Orthorhombic MnFe3Co2Ni2 from first principles

The starting structure is that of NiFe (P4/mmm), with 1/2 of the Ni replaced by Co and 1/4 of the Fe replaced by Mn in one ordered arrangement.

GPAW relaxed the cell in PBE, with GPAW's PBE PAW data sets, plane waves to 650 eV, Gaussian smearing of 0.1 eV. That geometry also served for r2SCAN (VASP). A copy was also relaxed with the machine-learned potential PET-OMat-S.

Computing times, on virtual CPUs of a shared server
Method | k-points | One run
PBE (GPAW) | 9×9×9 | 13 min on 8 CPUs
r2SCAN (VASP) | 9×9×9 | not given
PET-OMat-S | n/a | under 1 s on 1 CPU
One run is the wall time to compute the 8-atom cell from scratch, at fixed geometry with those k-points, plus any analysis of its bands, orbitals and charges, which differs between methods.

The density of states is a broadened average over interpolated bands, and can be 20% or more from the value at the Fermi level itself. The formation energy's elemental references include antiferromagnetic fcc Mn. The spins were started parallel, and another order may lie lower. The k-mesh alone can make changes of about 3% in the density of states, so its trend here is hardly resolved.

The crystal is orthorhombic (Fmmm). Its primitive cell in extended XYZ format, in Å:
8
Lattice="-4.9609 -0.0093 0 -1.1383 4.8285 0 3.0496 -2.4096 -3.9143" pbc="T T T"
Mn 0 0 0
Fe -3.05 2.41 0
Fe 1.525 -1.205 -1.957
Fe -1.525 1.205 -1.957
Co 0.956 1.209 -1.957
Co -0.956 -1.209 -1.957
Ni -0.569 2.414 0
Ni -2.48 -0.005 0

Property | PBE | PET-OMat-S | r2SCAN
Formation energy (eV/atom) | −0.002 | −0.009 | n/a
Spin moment per atom (μB) | 2.05 | n/a | 2.24
Volume per atom (Å³) | 11.73 | 11.63 | n/a
Bulk modulus (GPa) | n/a | 167 | n/a
Density of states at E_F (states/eV per atom) | 1.00 | n/a | 0.66

It has no band gap in PBE, and the states at the Fermi level are mainly Fe d and Ni d. The force field MEAM has no result, as it relaxes the parent to another structure.

At 0 K, PET-OMat-S finds it unstable, with imaginary vibration at the zone centre (down to 95i cm⁻¹).